Cr6SnGe (P-3m1)

This crystal was modelled from Fe3Ge (P63/mmc) by replacing Fe by Cr, then making a 2 + 2 superlattice of Ge and Sn (0001) planes.

How was it computed?
Our DFT code relaxed the cell in r2SCAN, with our DFT code's soft PAW datasets, plane waves to 500 eV, Gaussian smearing of 0.1 eV. A copy was also relaxed with the hybrid HSE06 (our DFT code), PBEsol (our DFT code) and the machine-learned potential PET-OMat-S.

Computing times, on virtual CPUs of a shared AMD EPYC server
Method | k-points | One run
r2SCAN (our DFT code) | 7×7×4 | 1.7 min on 1 CPU
r2SCAN (VASP) | 7×7×4 | not given
PBEsol (our DFT code) | 7×7×4 | 58 s on 1 CPU
MGGAC (VASP) | 7×7×4 | not given
SCAN (VASP) | 7×7×4 | not given
HSE06 (our DFT code) | 7×7×4 | 88 s on 12 CPUs
PET-OMat-S | n/a | under 1 s on 1 CPU
One run is the wall time to compute the 16-atom cell from scratch, at fixed geometry with those k-points, plus any analysis of its bands, orbitals and charges, which differs between methods.

The properties listed below are for a state with no moment on Cr. HSE06 tends to make a metal's bands too wide and its moments too large, so a GGA is often nearer to measurement. The density of states is a broadened average over interpolated bands, and can be 20% or more from the value at the Fermi level itself.

Where are the atoms?
Trigonal, P-3m1 (No. 164), with a = 5.331 Å, c = 8.476 Å
Cr 6i (0.1476, 0.2952, 0.366), 6i (0.3029, 0.1514, 0.120)
Sn 2d (2/3, 1/3, 0.379)
Ge 2d (1/3, 2/3, 0.125)

What is known of its stability?
At 0 K, PET-OMat-S finds no imaginary vibration in a supercell of 64 atoms. In r2SCAN it is unstable against its elements.

What does the calculation predict?
Method | Formation energy (eV/atom) | Volume per atom (Å³) | Bulk modulus (GPa) | Density of states within 0.4 eV of E_F (states/eV per atom)
r2SCAN | 0.395 | 13.04 | n/a | 0.99
HSE06 | 0.921 | 13.06 | n/a | 0.45
PBEsol | 0.166 | 12.78 | n/a | 1.19
PET-OMat-S | 0.179 | 13.27 | 167 | n/a

It has no band gap in r2SCAN, and the states at the Fermi level are mainly Cr d. It has none in HSE06 either.